Relaxed structures: ScGe2NbO8

In ScGe2NbO8, every Sc atom was replaced by Y, La or Lu. Each began in the structure of ScGe2NbO8, and the atoms and the lattice relaxed within its symmetry.

ScGe2NbO8 (I-4), relaxed in r2SCAN (our DFT code):
{"group": "I-4", "cell": {"a": 4.794, "c": 10.466}, "sites": [["Ge", "2a", 0, 0, 0], ["Ge", "2c", 0, 0.5, 0.25], ["Nb", "2d", 0, 0.5, 0.75], ["O", "8g", 0.1733, 0.2675, 0.9146], ["O", "8g", 0.1857, 0.7724, 0.3271], ["Sc", "2b", 0, 0, 0.5]]}

ScGe2NbO8 (I-4), relaxed in rMS-RPBEl (VASP):
{"group": "I-4", "cell": {"a": 4.826, "c": 10.601}, "sites": [["Ge", "2a", 0, 0, 0], ["Ge", "2c", 0, 0.5, 0.25], ["Nb", "2d", 0, 0.5, 0.75], ["O", "8g", 0.173, 0.2667, 0.9148], ["O", "8g", 0.1867, 0.7732, 0.3259], ["Sc", "2b", 0, 0, 0.5]]}

ScGe2NbO8 (I-4), relaxed in CAM-B3LYP (our DFT code):
{"group": "I-4", "cell": {"a": 4.786, "c": 10.458}, "sites": [["Ge", "2a", 0, 0, 0], ["Ge", "2c", 0, 0.5, 0.25], ["Nb", "2d", 0, 0.5, 0.75], ["O", "8g", 0.1708, 0.2685, 0.9149], ["O", "8g", 0.1856, 0.7725, 0.3259], ["Sc", "2b", 0, 0, 0.5]]}

ScGe2NbO8 (I-4), relaxed in HSE06 (VASP):
{"group": "I-4", "cell": {"a": 4.783, "c": 10.436}, "sites": [["Ge", "2a", 0, 0, 0], ["Ge", "2c", 0, 0.5, 0.25], ["Nb", "2d", 0, 0.5, 0.75], ["O", "8g", 0.1719, 0.268, 0.9142], ["O", "8g", 0.1867, 0.7724, 0.3265], ["Sc", "2b", 0, 0, 0.5]]}

YGe2NbO8 (I-4), relaxed in r2SCAN (our DFT code):
{"group": "I-4", "cell": {"a": 4.868, "c": 10.75}, "sites": [["Ge", "2a", 0, 0, 0], ["Ge", "2c", 0, 0.5, 0.25], ["Nb", "2d", 0, 0.5, 0.75], ["O", "8g", 0.1582, 0.2629, 0.9121], ["O", "8g", 0.1856, 0.7715, 0.3222], ["Y", "2b", 0, 0, 0.5]]}

YGe2NbO8 (I-4), relaxed in CAM-B3LYP (our DFT code):
{"group": "I-4", "cell": {"a": 4.861, "c": 10.736}, "sites": [["Ge", "2a", 0, 0, 0], ["Ge", "2c", 0, 0.5, 0.25], ["Nb", "2d", 0, 0.5, 0.75], ["O", "8g", 0.1554, 0.264, 0.9125], ["O", "8g", 0.1855, 0.7715, 0.3212], ["Y", "2b", 0, 0, 0.5]]}

YGe2NbO8 (I-4), relaxed in HSE06 (VASP):
{"group": "I-4", "cell": {"a": 4.853, "c": 10.704}, "sites": [["Ge", "2a", 0, 0, 0], ["Ge", "2c", 0, 0.5, 0.25], ["Nb", "2d", 0, 0.5, 0.75], ["O", "8g", 0.1575, 0.2638, 0.9119], ["O", "8g", 0.1866, 0.7715, 0.3219], ["Y", "2b", 0, 0, 0.5]]}

LaGe2NbO8 (I-4), relaxed in PBEsol (our DFT code):
{"group": "I-4", "cell": {"a": 4.926, "c": 11.121}, "sites": [["Ge", "2a", 0, 0, 0], ["Ge", "2c", 0, 0.5, 0.25], ["La", "2b", 0, 0, 0.5], ["Nb", "2d", 0, 0.5, 0.75], ["O", "8g", 0.1465, 0.2593, 0.9095], ["O", "8g", 0.1892, 0.7721, 0.3164]]}

LaGe2NbO8 (I-4), relaxed in CAM-B3LYP (our DFT code):
{"group": "I-4", "cell": {"a": 4.924, "c": 11.203}, "sites": [["Ge", "2a", 0, 0, 0], ["Ge", "2c", 0, 0.5, 0.25], ["La", "2b", 0, 0, 0.5], ["Nb", "2d", 0, 0.5, 0.75], ["O", "8g", 0.1407, 0.2596, 0.9113], ["O", "8g", 0.1879, 0.7717, 0.3136]]}

LaGe2NbO8 (I-4), relaxed in HSE06 (VASP):
{"group": "I-4", "cell": {"a": 4.915, "c": 11.161}, "sites": [["Ge", "2a", 0, 0, 0], ["Ge", "2c", 0, 0.5, 0.25], ["La", "2b", 0, 0, 0.5], ["Nb", "2d", 0, 0.5, 0.75], ["O", "8g", 0.1433, 0.2594, 0.9107], ["O", "8g", 0.1887, 0.772, 0.3145]]}

LuGe2NbO8 (I-4), relaxed in PBEsol (our DFT code):
{"group": "I-4", "cell": {"a": 4.843, "c": 10.601}, "sites": [["Ge", "2a", 0, 0, 0], ["Ge", "2c", 0, 0.5, 0.25], ["Lu", "2b", 0, 0, 0.5], ["Nb", "2d", 0, 0.5, 0.75], ["O", "8g", 0.1652, 0.2647, 0.9116], ["O", "8g", 0.187, 0.7726, 0.3253]]}

LuGe2NbO8 (I-4), relaxed in rMS-RPBEl (VASP):
{"group": "I-4", "cell": {"a": 4.872, "c": 10.793}, "sites": [["Ge", "2a", 0, 0, 0], ["Ge", "2c", 0, 0.5, 0.25], ["Lu", "2b", 0, 0, 0.5], ["Nb", "2d", 0, 0.5, 0.75], ["O", "8g", 0.1636, 0.2635, 0.9132], ["O", "8g", 0.1864, 0.773, 0.3228]]}

LuGe2NbO8 (I-4), relaxed in CAM-B3LYP (our DFT code):
{"group": "I-4", "cell": {"a": 4.842, "c": 10.656}, "sites": [["Ge", "2a", 0, 0, 0], ["Ge", "2c", 0, 0.5, 0.25], ["Lu", "2b", 0, 0, 0.5], ["Nb", "2d", 0, 0.5, 0.75], ["O", "8g", 0.1593, 0.2651, 0.913], ["O", "8g", 0.1851, 0.7719, 0.3225]]}

LuGe2NbO8 (I-4), relaxed in HSE06 (VASP):
{"group": "I-4", "cell": {"a": 4.839, "c": 10.64}, "sites": [["Ge", "2a", 0, 0, 0], ["Ge", "2c", 0, 0.5, 0.25], ["Lu", "2b", 0, 0, 0.5], ["Nb", "2d", 0, 0.5, 0.75], ["O", "8g", 0.1603, 0.2646, 0.9123], ["O", "8g", 0.1862, 0.7719, 0.323]]}

YGe2NbO8 (I-4), held on the lattice of ScGe2NbO8, relaxed in r2SCAN (our DFT code):
{"group": "I-4", "cell": {"a": 4.794, "c": 10.467}, "sites": [["Ge", "2a", 0, 0, 0], ["Ge", "2c", 0, 0.5, 0.25], ["Nb", "2d", 0, 0.5, 0.75], ["O", "8g", 0.1599, 0.2623, 0.91], ["O", "8g", 0.1859, 0.769, 0.3255], ["Y", "2b", 0, 0, 0.5]]}

YGe2NbO8 (I-4), held on the lattice of ScGe2NbO8, relaxed in PBEsol (our DFT code):
{"group": "I-4", "cell": {"a": 4.791, "c": 10.411}, "sites": [["Ge", "2a", 0, 0, 0], ["Ge", "2c", 0, 0.5, 0.25], ["Nb", "2d", 0, 0.5, 0.75], ["O", "8g", 0.163, 0.2624, 0.9088], ["O", "8g", 0.1882, 0.7689, 0.327], ["Y", "2b", 0, 0, 0.5]]}

YGe2NbO8 (I-4), held on the lattice of ScGe2NbO8, relaxed in CAM-B3LYP (our DFT code):
{"group": "I-4", "cell": {"a": 4.786, "c": 10.458}, "sites": [["Ge", "2a", 0, 0, 0], ["Ge", "2c", 0, 0.5, 0.25], ["Nb", "2d", 0, 0.5, 0.75], ["O", "8g", 0.1571, 0.2635, 0.9104], ["O", "8g", 0.1853, 0.7694, 0.3244], ["Y", "2b", 0, 0, 0.5]]}

YGe2NbO8 (I-4), held on the lattice of ScGe2NbO8, relaxed in HSE06 (VASP):
{"group": "I-4", "cell": {"a": 4.783, "c": 10.436}, "sites": [["Ge", "2a", 0, 0, 0], ["Ge", "2c", 0, 0.5, 0.25], ["Nb", "2d", 0, 0.5, 0.75], ["O", "8g", 0.1591, 0.2632, 0.9099], ["O", "8g", 0.1866, 0.7692, 0.3251], ["Y", "2b", 0, 0, 0.5]]}
